Relaxed structures: BaCF

Biaxial strain was applied to BaCF in the (001) plane. Positive strain is tensile. Indices refer to the conventional cell of the ordered crystal (C2/m). The atoms and the rest of the lattice relaxed, so that the only stress is the imposed one.

BaCF (C2/m), relaxed in BEEF-vdW (VASP):
{"group": "C2/m", "cell": {"a": 7.8, "b": 4.443, "c": 7.765, "beta": 94.49}, "sites": [["Ba", "4i", 0.1506, 0, 0.2648], ["C", "4i", 0.038, 0.5, 0.9313], ["F", "4i", 0.1759, 0, 0.6142]]}

BaCF (C2/m), relaxed in r2SCAN+D3(BJ)-ATM (our DFT code):
{"group": "C2/m", "cell": {"a": 7.695, "b": 4.367, "c": 7.634, "beta": 94.88}, "sites": [["Ba", "4i", 0.1482, 0, 0.2662], ["C", "4i", 0.041, 0.5, 0.9326], ["F", "4i", 0.1761, 0, 0.6141]]}

BaCF (C2/m), -1.2% biaxial strain in the (001) plane, relaxed in r2SCAN (our DFT code):
{"group": "C2/m", "cell": {"a": 7.622, "b": 4.33, "c": 7.753, "beta": 94.58}, "sites": [["Ba", "4i", 0.149, 0, 0.2672], ["C", "4i", 0.0376, 0.5, 0.931], ["F", "4i", 0.1753, 0, 0.6123]]}

BaCF (C2/m), -1.2% biaxial strain in the (001) plane, relaxed in PBEsol (our DFT code):
{"group": "C2/m", "cell": {"a": 7.511, "b": 4.284, "c": 7.693, "beta": 94.47}, "sites": [["Ba", "4i", 0.1494, 0, 0.2677], ["C", "4i", 0.035, 0.5, 0.9282], ["F", "4i", 0.1755, 0, 0.6124]]}

BaCF (C2/m), -1.2% biaxial strain in the (001) plane, relaxed in BEEF-vdW (VASP):
{"group": "C2/m", "cell": {"a": 7.703, "b": 4.391, "c": 7.856, "beta": 94.38}, "sites": [["Ba", "4i", 0.1502, 0, 0.2651], ["C", "4i", 0.0366, 0.5, 0.931], ["F", "4i", 0.1754, 0, 0.6132]]}

BaCF (C2/m), +1.2% biaxial strain in the (001) plane, relaxed in r2SCAN (our DFT code):
{"group": "C2/m", "cell": {"a": 7.807, "b": 4.435, "c": 7.574, "beta": 94.8}, "sites": [["Ba", "4i", 0.1495, 0, 0.266], ["C", "4i", 0.0403, 0.5, 0.9318], ["F", "4i", 0.1764, 0, 0.6153]]}

BaCF (C2/m), +1.2% biaxial strain in the (001) plane, relaxed in PBEsol (our DFT code):
{"group": "C2/m", "cell": {"a": 7.694, "b": 4.388, "c": 7.518, "beta": 94.57}, "sites": [["Ba", "4i", 0.1504, 0, 0.267], ["C", "4i", 0.036, 0.5, 0.9276], ["F", "4i", 0.1762, 0, 0.6153]]}

BaCF (C2/m), +1.2% biaxial strain in the (001) plane, relaxed in BEEF-vdW (VASP):
{"group": "C2/m", "cell": {"a": 7.89, "b": 4.497, "c": 7.678, "beta": 94.58}, "sites": [["Ba", "4i", 0.1509, 0, 0.2643], ["C", "4i", 0.0393, 0.5, 0.9316], ["F", "4i", 0.1763, 0, 0.6151]]}

BaCF (C2/m), +2.4% biaxial strain in the (001) plane, relaxed in r2SCAN (our DFT code):
{"group": "C2/m", "cell": {"a": 7.899, "b": 4.488, "c": 7.486, "beta": 94.89}, "sites": [["Ba", "4i", 0.1499, 0, 0.2653], ["C", "4i", 0.0417, 0.5, 0.9324], ["F", "4i", 0.177, 0, 0.6167]]}

BaCF (C2/m), +2.4% biaxial strain in the (001) plane, relaxed in PBEsol (our DFT code):
{"group": "C2/m", "cell": {"a": 7.785, "b": 4.441, "c": 7.431, "beta": 94.68}, "sites": [["Ba", "4i", 0.1509, 0, 0.2664], ["C", "4i", 0.0372, 0.5, 0.9277], ["F", "4i", 0.1768, 0, 0.6167]]}

BaCF (C2/m), +2.4% biaxial strain in the (001) plane, relaxed in BEEF-vdW (VASP):
{"group": "C2/m", "cell": {"a": 7.984, "b": 4.551, "c": 7.59, "beta": 94.7}, "sites": [["Ba", "4i", 0.1516, 0, 0.2635], ["C", "4i", 0.0409, 0.5, 0.9323], ["F", "4i", 0.1771, 0, 0.6161]]}

BaCF (C2/m), +2.4% biaxial strain in the (001) plane, relaxed in r2SCAN+D3(BJ)-ATM (our DFT code):
{"group": "C2/m", "cell": {"a": 7.877, "b": 4.472, "c": 7.459, "beta": 94.99}, "sites": [["Ba", "4i", 0.1493, 0, 0.265], ["C", "4i", 0.0429, 0.5, 0.9331], ["F", "4i", 0.1771, 0, 0.6171]]}

BaCF (C2/m), +2.4% biaxial strain in the (001) plane, other dimensions held, relaxed in r2SCAN (our DFT code):
{"group": "C2/m", "cell": {"a": 7.899, "b": 4.488, "c": 7.661, "beta": 94.87}, "sites": [["Ba", "4i", 0.1519, 0, 0.2669], ["C", "4i", 0.0373, 0.5, 0.9308], ["F", "4i", 0.1758, 0, 0.614]]}

BaCF (C2/m), +2.4% biaxial strain in the (001) plane, other dimensions held, relaxed in PBEsol (our DFT code):
{"group": "C2/m", "cell": {"a": 7.785, "b": 4.441, "c": 7.607, "beta": 94.6}, "sites": [["Ba", "4i", 0.153, 0, 0.268], ["C", "4i", 0.0328, 0.5, 0.9268], ["F", "4i", 0.1754, 0, 0.614]]}

BaCF (C2/m), +2.4% biaxial strain in the (001) plane, other dimensions held, relaxed in BEEF-vdW (VASP):
{"group": "C2/m", "cell": {"a": 7.984, "b": 4.551, "c": 7.77, "beta": 94.56}, "sites": [["Ba", "4i", 0.1537, 0, 0.2651], ["C", "4i", 0.0362, 0.5, 0.9306], ["F", "4i", 0.1762, 0, 0.614]]}
